Relaxed structures: V3Mo2Ru

In V3Mo2Ru, one Ru atom in 4 was replaced by Mn, Co or Ni. All runs used one cell of 24 atoms, in which the atoms and the lattice relaxed.

V3Mo2Ru (P4/mmm), relaxed in PBEsol:
{"group": "P4/mmm", "cell": {"a": 3.012, "c": 9.076}, "sites": [["Mo", "2h", 0.5, 0.5, 0.1688], ["Ru", "1d", 0.5, 0.5, 0.5], ["V", "1a", 0, 0, 0], ["V", "2g", 0, 0, 0.3337]]}

V3Mo2Ru (P4/mmm), relaxed in HSE06:
{"group": "P4/mmm", "cell": {"a": 3.013, "c": 9.112}, "sites": [["Mo", "2h", 0.5, 0.5, 0.1692], ["Ru", "1d", 0.5, 0.5, 0.5], ["V", "1a", 0, 0, 0], ["V", "2g", 0, 0, 0.3344]]}

V3Mo2Ru (P4/mmm), relaxed in HISS:
{"group": "P4/mmm", "cell": {"a": 3.003, "c": 9.097}, "sites": [["Mo", "2h", 0.5, 0.5, 0.1693], ["Ru", "1d", 0.5, 0.5, 0.5], ["V", "1a", 0, 0, 0], ["V", "2g", 0, 0, 0.3353]]}

Mn substituting for Ru in V3Mo2Ru (P4/mmm), 1 in 4, relaxed in PBEsol:
{"group": "I4/mmm", "cell": {"a": 6.007, "c": 18.094}, "sites": [["Mn", "2b", 0, 0, 0.5], ["Mo", "4e", 0, 0, 0.165], ["Mo", "4e", 0, 0, 0.3348], ["Mo", "8g", 0, 0.5, 0.1655], ["Ru", "2a", 0, 0, 0], ["Ru", "4c", 0, 0.5, 0], ["V", "8f", 0.25, 0.25, 0.25], ["V", "16m", 0.2472, 0.2472, 0.4183]]}

Mn substituting for Ru in V3Mo2Ru (P4/mmm), 1 in 4, relaxed in r2SCAN:
{"group": "I4/mmm", "cell": {"a": 6.044, "c": 18.228}, "sites": [["Mn", "2b", 0, 0, 0.5], ["Mo", "4e", 0, 0, 0.165], ["Mo", "4e", 0, 0, 0.3351], ["Mo", "8g", 0, 0.5, 0.1653], ["Ru", "2a", 0, 0, 0], ["Ru", "4c", 0, 0.5, 0], ["V", "8f", 0.25, 0.25, 0.25], ["V", "16m", 0.2473, 0.2473, 0.4185]]}

Mn substituting for Ru in V3Mo2Ru (P4/mmm), 1 in 4, relaxed in HSE06:
{"group": "I4/mmm", "cell": {"a": 6.013, "c": 18.152}, "sites": [["Mn", "2b", 0, 0, 0.5], ["Mo", "4e", 0, 0, 0.1652], ["Mo", "4e", 0, 0, 0.3351], ["Mo", "8g", 0, 0.5, 0.1652], ["Ru", "2a", 0, 0, 0], ["Ru", "4c", 0, 0.5, 0], ["V", "8f", 0.25, 0.25, 0.25], ["V", "16m", 0.247, 0.247, 0.4187]]}

Mn substituting for Ru in V3Mo2Ru (P4/mmm), 1 in 4, relaxed in HISS:
{"group": "I4/mmm", "cell": {"a": 5.995, "c": 18.12}, "sites": [["Mn", "2b", 0, 0, 0.5], ["Mo", "4e", 0, 0, 0.1656], ["Mo", "4e", 0, 0, 0.3352], ["Mo", "8g", 0, 0.5, 0.1651], ["Ru", "2a", 0, 0, 0], ["Ru", "4c", 0, 0.5, 0], ["V", "8f", 0.25, 0.25, 0.25], ["V", "16m", 0.247, 0.247, 0.419]]}

Co substituting for Ru in V3Mo2Ru (P4/mmm), 1 in 4, spin-polarized, relaxed in PBEsol:
{"group": "I4/mmm", "cell": {"a": 6.017, "c": 18.062}, "sites": [["Co", "2b", 0, 0, 0.5], ["Mo", "4e", 0, 0, 0.1661], ["Mo", "4e", 0, 0, 0.3363], ["Mo", "8g", 0, 0.5, 0.1653], ["Ru", "2a", 0, 0, 0], ["Ru", "4c", 0, 0.5, 0], ["V", "8f", 0.25, 0.25, 0.25], ["V", "16m", 0.2492, 0.2492, 0.4176]]}

Co substituting for Ru in V3Mo2Ru (P4/mmm), 1 in 4, spin-polarized, relaxed in r2SCAN (doubtful):
{"group": "I4/mmm", "cell": {"a": 6.059, "c": 18.201}, "sites": [["Co", "2b", 0, 0, 0.5], ["Mo", "4e", 0, 0, 0.1662], ["Mo", "4e", 0, 0, 0.3363], ["Mo", "8g", 0, 0.5, 0.1653], ["Ru", "2a", 0, 0, 0], ["Ru", "4c", 0, 0.5, 0], ["V", "8f", 0.25, 0.25, 0.25], ["V", "16m", 0.2489, 0.2489, 0.418]]}

Co substituting for Ru in V3Mo2Ru (P4/mmm), 1 in 4, spin-polarized, relaxed in HSE06 (doubtful):
{"group": "I4/mmm", "cell": {"a": 6.034, "c": 18.151}, "sites": [["Co", "2b", 0, 0, 0.5], ["Mo", "4e", 0, 0, 0.1665], ["Mo", "4e", 0, 0, 0.3364], ["Mo", "8g", 0, 0.5, 0.1653], ["Ru", "2a", 0, 0, 0], ["Ru", "4c", 0, 0.5, 0], ["V", "8f", 0.25, 0.25, 0.25], ["V", "16m", 0.249, 0.249, 0.4181]]}

Ni substituting for Ru in V3Mo2Ru (P4/mmm), 1 in 4, relaxed in PBEsol:
{"group": "I4/mmm", "cell": {"a": 6.025, "c": 18.043}, "sites": [["Mo", "4e", 0, 0, 0.1667], ["Mo", "4e", 0, 0, 0.3372], ["Mo", "8g", 0, 0.5, 0.1652], ["Ni", "2b", 0, 0, 0.5], ["Ru", "2a", 0, 0, 0], ["Ru", "4c", 0, 0.5, 0], ["V", "8f", 0.25, 0.25, 0.25], ["V", "16m", 0.2495, 0.2495, 0.0827]]}

Ni substituting for Ru in V3Mo2Ru (P4/mmm), 1 in 4, relaxed in r2SCAN:
{"group": "I4/mmm", "cell": {"a": 6.061, "c": 18.175}, "sites": [["Mo", "4e", 0, 0, 0.1667], ["Mo", "4e", 0, 0, 0.3374], ["Mo", "8g", 0, 0.5, 0.1652], ["Ni", "2b", 0, 0, 0.5], ["Ru", "2a", 0, 0, 0], ["Ru", "4c", 0, 0.5, 0], ["V", "8f", 0.25, 0.25, 0.25], ["V", "16m", 0.2495, 0.2495, 0.0825]]}

Ni substituting for Ru in V3Mo2Ru (P4/mmm), 1 in 4, relaxed in HSE06:
{"group": "I4/mmm", "cell": {"a": 6.026, "c": 18.131}, "sites": [["Mo", "4e", 0, 0, 0.167], ["Mo", "4e", 0, 0, 0.3376], ["Mo", "8g", 0, 0.5, 0.165], ["Ni", "2b", 0, 0, 0.5], ["Ru", "2a", 0, 0, 0], ["Ru", "4c", 0, 0.5, 0], ["V", "8f", 0.25, 0.25, 0.25], ["V", "16m", 0.2493, 0.2493, 0.0825]]}

Ni substituting for Ru in V3Mo2Ru (P4/mmm), 1 in 4, relaxed in HISS:
{"group": "I4/mmm", "cell": {"a": 6.005, "c": 18.117}, "sites": [["Mo", "4e", 0, 0, 0.168], ["Mo", "4e", 0, 0, 0.3381], ["Mo", "8g", 0, 0.5, 0.1651], ["Ni", "2b", 0, 0, 0.5], ["Ru", "2a", 0, 0, 0], ["Ru", "4c", 0, 0.5, 0], ["V", "8f", 0.25, 0.25, 0.25], ["V", "16m", 0.2495, 0.2495, 0.0821]]}
